Relaxed structures: CaF2

The amount of Nb in CaF2 was varied, by putting it in place of one Ca atom in cells of 60, 39 and 24 atoms. In each cell the atoms and the lattice relaxed.

Nb substituting for Ca in CaF2 (Fm-3m), 7.69% Nb, spin-polarized, relaxed in r2SCAN (our DFT code):
{"group": "R-3", "cell": {"a": 13.837, "c": 9.396}, "sites": [["Ca", "18f", 0.026, 0.5895, 0.6664], ["Ca", "18f", 0.0513, 0.179, 0.3323], ["F", "6c", 0, 0, 0.2463], ["F", "18f", 0.0255, 0.5892, 0.9159], ["F", "18f", 0.0257, 0.5902, 0.4162], ["F", "18f", 0.0502, 0.1772, 0.082], ["F", "18f", 0.0512, 0.1789, 0.5836], ["Nb", "3a", 0, 0, 0]]}

Nb substituting for Ca in CaF2 (Fm-3m), 7.69% Nb, spin-polarized, relaxed in PBEsol (our DFT code):
{"group": "R-3", "cell": {"a": 13.778, "c": 9.359}, "sites": [["Ca", "18f", 0.0261, 0.5894, 0.6663], ["Ca", "18f", 0.0514, 0.1789, 0.3321], ["F", "6c", 0, 0, 0.2453], ["F", "18f", 0.0255, 0.5891, 0.9158], ["F", "18f", 0.0257, 0.5903, 0.4162], ["F", "18f", 0.05, 0.1765, 0.0816], ["F", "18f", 0.0512, 0.1787, 0.5836], ["Nb", "3a", 0, 0, 0]]}

Nb substituting for Ca in CaF2 (Fm-3m), 12.5% Nb, spin-polarized, relaxed in r2SCAN (our DFT code):
{"group": "Fm-3m", "cell": {"a": 10.839}, "sites": [["Ca", "4b", 0, 0, 0.5], ["Ca", "24d", 0, 0.25, 0.25], ["F", "32f", 0.1234, 0.1234, 0.1234], ["F", "32f", 0.1257, 0.1257, 0.3743], ["Nb", "4a", 0, 0, 0]]}

Nb substituting for Ca in CaF2 (Fm-3m), 12.5% Nb, spin-polarized, relaxed in PBEsol (our DFT code):
{"group": "Fm-3m", "cell": {"a": 10.788}, "sites": [["Ca", "4b", 0, 0, 0.5], ["Ca", "24d", 0, 0.25, 0.25], ["F", "32f", 0.1232, 0.1232, 0.1232], ["F", "32f", 0.1257, 0.1257, 0.3743], ["Nb", "4a", 0, 0, 0]]}

Nb substituting for Ca in CaF2 (Fm-3m), 12.5% Nb, spin-polarized, relaxed in LDA (Quantum ESPRESSO):
{"group": "Fm-3m", "cell": {"a": 10.603}, "sites": [["Ca", "4b", 0, 0, 0.5], ["Ca", "24d", 0, 0.25, 0.25], ["F", "32f", 0.1232, 0.1232, 0.1232], ["F", "32f", 0.1258, 0.1258, 0.3742], ["Nb", "4a", 0, 0, 0]]}
